Relaxed structures: Ba2ZrTiO6

Hydrostatic pressure was applied to Ba2ZrTiO6. The atoms and the lattice relaxed at each pressure.

Ba2ZrTiO6 (Pmm2), at 2 GPa, relaxed in PBEsol (VASP):
{"group": "Pmm2", "cell": {"a": 4.087, "b": 8.081, "c": 4.138}, "sites": [["Ba", "2g", 0, 0.2588, 0.0056], ["O", "1a", 0, 0, 0.4945], ["O", "1b", 0, 0.5, 0.4933], ["O", "1c", 0.5, 0, 0.9943], ["O", "1d", 0.5, 0.5, 0.9716], ["O", "2h", 0.5, 0.2613, 0.4838], ["Ti", "1d", 0.5, 0.5, 0.5296], ["Zr", "1c", 0.5, 0, 0.4978]]}

Ba2ZrTiO6 (Pmm2), at 4 GPa, relaxed in PBEsol (VASP):
{"group": "Pmm2", "cell": {"a": 4.072, "b": 8.055, "c": 4.116}, "sites": [["Ba", "2g", 0, 0.2588, 0.0046], ["O", "1a", 0, 0, 0.4951], ["O", "1b", 0, 0.5, 0.4934], ["O", "1c", 0.5, 0, 0.9946], ["O", "1d", 0.5, 0.5, 0.9739], ["O", "2h", 0.5, 0.2613, 0.4841], ["Ti", "1d", 0.5, 0.5, 0.528], ["Zr", "1c", 0.5, 0, 0.4974]]}
